Relaxed structures: ZrRhCuSi2

Films of ZrRhCuSi2 with (100) faces were cut to different thicknesses. Each has the bulk's composition, and bare surfaces. The in-plane lattice was held at the bulk's, and all atoms relaxed.

ZrRhCuSi2 (I-4m2), relaxed in PBEsol:
{"group": "I-4m2", "cell": {"a": 3.747, "c": 10.329}, "sites": [["Cu", "2d", 0, 0.5, 0.75], ["Rh", "2c", 0, 0.5, 0.25], ["Si", "4e", 0, 0, 0.3889], ["Zr", "2a", 0, 0, 0]]}

ZrRhCuSi2 (I-4m2), relaxed in r2SCAN+SOC:
{"group": "I-4m2", "cell": {"a": 3.775, "c": 10.329}, "sites": [["Cu", "2d", 0, 0.5, 0.75], ["Rh", "2c", 0, 0.5, 0.25], ["Si", "4e", 0, 0, 0.3884], ["Zr", "2a", 0, 0, 0]]}

The (100) surface of ZrRhCuSi2 (I-4m2), 3.7 Å film, relaxed in r2SCAN:
10
Lattice="3.7744 0 0 0 10.3317 0 0 0 14.8736" pbc="T T F"
Si 1.887 1.107 6.005
Rh 0 2.361 6.181
Si 1.887 9.062 6.804
Cu 0 7.778 6.867
Zr 1.887 5.521 7.022
Zr 0 0.355 7.852
Cu 1.887 2.613 8.007
Si 0 3.896 8.069
Rh 1.887 7.527 8.693
Si 0 6.273 8.869

The (100) surface of ZrRhCuSi2 (I-4m2), 3.7 Å film, relaxed in PBEsol:
10
Lattice="3.7472 0 0 0 10.3289 0 0 0 14.8736" pbc="T T F"
Si 1.874 1.255 6.231
Rh 0 2.558 6.429
Si 1.874 9.045 6.489
Cu 0 7.712 6.617
Zr 1.874 5.253 7.073
Zr 0 0.088 7.801
Cu 1.874 2.547 8.256
Si 0 3.881 8.385
Rh 1.874 7.722 8.444
Si 0 6.419 8.642

The (100) surface of ZrRhCuSi2 (I-4m2), 3.7 Å film, relaxed in r2SCAN+SOC:
10
Lattice="3.7752 0 0 0 10.3286 0 0 0 14.8736" pbc="T T F"
Si 1.888 1.108 6.008
Rh 0 2.364 6.186
Si 1.888 9.059 6.797
Cu 0 7.776 6.864
Zr 1.888 5.514 7.023
Zr 0 0.35 7.85
Cu 1.888 2.612 8.009
Si 0 3.895 8.077
Rh 1.888 7.529 8.688
Si 0 6.272 8.865

The (100) surface of ZrRhCuSi2 (I-4m2), 5.6 Å film, relaxed in r2SCAN:
15
Lattice="3.7744 0 0 0 10.3317 0 0 0 16.7472" pbc="T T F"
Si 1.887 1.168 6.295
Si 1.887 9.161 6.328
Rh 0 2.503 6.531
Cu 0 7.894 6.573
Zr 1.887 5.109 6.834
Zr 0 0.042 8.374
Cu 1.887 2.437 8.374
Si 0 3.922 8.374
Si 0 6.379 8.374
Rh 1.887 7.871 8.374
Zr 1.887 5.109 9.914
Rh 0 2.503 10.216
Cu 0 7.894 10.174
Si 1.887 9.161 10.42
Si 1.887 1.168 10.452

The (100) surface of ZrRhCuSi2 (I-4m2), 5.6 Å film, relaxed in PBEsol:
15
Lattice="3.7472 0 0 0 10.3289 0 0 0 16.7472" pbc="T T F"
Si 1.874 1.162 6.32
Si 1.874 9.156 6.348
Rh 0 2.509 6.555
Cu 0 7.862 6.56
Zr 1.874 5.136 6.832
Zr 0 0.002 8.374
Cu 1.874 2.454 8.374
Si 0 3.953 8.374
Si 0 6.377 8.374
Rh 1.874 7.864 8.374
Zr 1.874 5.136 9.916
Rh 0 2.509 10.193
Cu 0 7.862 10.187
Si 1.874 1.162 10.427
Si 1.874 9.156 10.399

The (100) surface of ZrRhCuSi2 (I-4m2), 5.6 Å film, relaxed in r2SCAN+SOC:
15
Lattice="3.7752 0 0 0 10.3286 0 0 0 16.7472" pbc="T T F"
Si 1.888 1.168 6.297
Si 1.888 9.161 6.336
Rh 0 2.504 6.532
Cu 0 7.89 6.572
Zr 1.888 5.109 6.831
Zr 0 0.038 8.374
Cu 1.888 2.44 8.374
Si 0 3.924 8.374
Si 0 6.375 8.374
Rh 1.888 7.86 8.374
Zr 1.888 5.109 9.916
Rh 0 2.504 10.215
Cu 0 7.89 10.175
Si 1.888 1.168 10.45
Si 1.888 9.161 10.411

The (100) surface of ZrRhCuSi2 (I-4m2), 7.5 Å film, relaxed in r2SCAN:
20
Lattice="3.7744 0 0 0 10.3317 0 0 0 18.6208" pbc="T T F"
Si 1.887 1.304 6.344
Si 1.887 9.314 6.253
Cu 0 8.07 6.415
Rh 0 2.646 6.66
Zr 1.887 4.779 6.824
Rh 1.887 7.713 8.09
Si 0 6.263 8.174
Zr 0 0.083 8.34
Cu 1.887 2.403 8.531
Si 0 3.918 8.627
Si 1.887 9.084 9.993
Cu 0 7.568 10.09
Zr 1.887 5.249 10.28
Si 1.887 1.097 10.447
Rh 0 2.547 10.531
Zr 0 9.945 11.797
Rh 1.887 7.812 11.96
Cu 1.887 2.904 12.206
Si 0 6.47 12.277
Si 0 4.148 12.368

The (100) surface of ZrRhCuSi2 (I-4m2), 7.5 Å film, relaxed in PBEsol:
20
Lattice="3.7472 0 0 0 10.3289 0 0 0 18.6208" pbc="T T F"
Si 1.874 9.303 6.272
Si 1.874 1.3 6.357
Cu 0 8.042 6.42
Rh 0 2.651 6.668
Zr 1.874 4.796 6.836
Rh 1.874 7.709 8.104
Si 0 6.262 8.189
Zr 0 0.08 8.337
Cu 1.874 2.409 8.527
Si 0 3.929 8.633
Si 1.874 9.094 9.988
Cu 0 7.573 10.094
Zr 1.874 5.245 10.284
Si 1.874 1.097 10.432
Rh 0 2.545 10.517
Zr 0 9.96 11.785
Rh 1.874 7.815 11.953
Cu 1.874 2.878 12.201
Si 0 4.138 12.348
Si 0 6.464 12.264

The (100) surface of ZrRhCuSi2 (I-4m2), 7.5 Å film, relaxed in r2SCAN+SOC:
20
Lattice="3.7752 0 0 0 10.3286 0 0 0 18.6208" pbc="T T F"
Si 1.888 1.304 6.344
Si 1.888 9.311 6.251
Cu 0 8.068 6.415
Rh 0 2.645 6.661
Zr 1.888 4.777 6.824
Rh 1.888 7.71 8.09
Si 0 6.261 8.174
Zr 0 0.083 8.34
Cu 1.888 2.403 8.531
Si 0 3.918 8.629
Si 1.888 9.082 9.992
Cu 0 7.567 10.09
Zr 1.888 5.247 10.281
Si 1.888 1.097 10.447
Rh 0 2.546 10.531
Zr 0 9.941 11.797
Rh 1.888 7.81 11.959
Cu 1.888 2.904 12.206
Si 0 6.468 12.277
Si 0 4.146 12.37
